Ti4SiC (Imma)

The starting structure is that of Ti2C (Fd-3m), with 1/2 of the C replaced by Si in one ordered arrangement.

The geometry is from PBEsol (GPAW, 550 eV cutoff) under symmetry constraints. Single-point runs followed with r2SCAN (VASP). Values from the machine-learned potential PET-OMAD-S follow a separate relaxation.

Computing times, on virtual CPUs of a shared server
Method | k-points | One run
PBEsol (GPAW) | 8×8×8 | 20 min on 8 CPUs
r2SCAN (VASP) | 8×8×8 | not given
PET-OMAD-S | n/a | under 1 s on 1 CPU
One run is the wall time to compute the 12-atom cell from scratch, at fixed geometry with those k-points, plus any analysis of its bands, orbitals and charges, which differs between methods.

A machine-learned potential finds that this structure, once disturbed, distorts and gains at least 73 meV per atom. The density of states is a broadened average over interpolated bands, and can be 20% or more from the value at the Fermi level itself. The formation energy's elemental references include diamond-cubic C.

data_Ti4SiC
_symmetry_space_group_name_H-M 'Imma'
_symmetry_Int_Tables_number 74
_cell_length_a 5.997
_cell_length_b 6.315
_cell_length_c 9.632
_cell_angle_alpha 90
_cell_angle_beta 90
_cell_angle_gamma 90
loop_
_atom_site_label
_atom_site_fract_x
_atom_site_fract_y
_atom_site_fract_z
C1 0 0 0
Si1 0.25 0.25 0.25
Ti1 0.2362 0.75 0.0038
Ti2 0 0.5452 0.2215

Property | PBEsol | PET-OMAD-S | r2SCAN
Formation energy (eV/atom) | −0.313 | −0.312 | n/a
Volume per atom (Å³) | 15.20 | 15.13 | n/a
Density of states within 0.4 eV of E_F (states/eV per atom) | 0.84 | n/a | 0.73

It has no band gap in PBEsol, and the states at the Fermi level are mainly Ti d.

At 0 K, PET-OMAD-S finds it unstable against strain.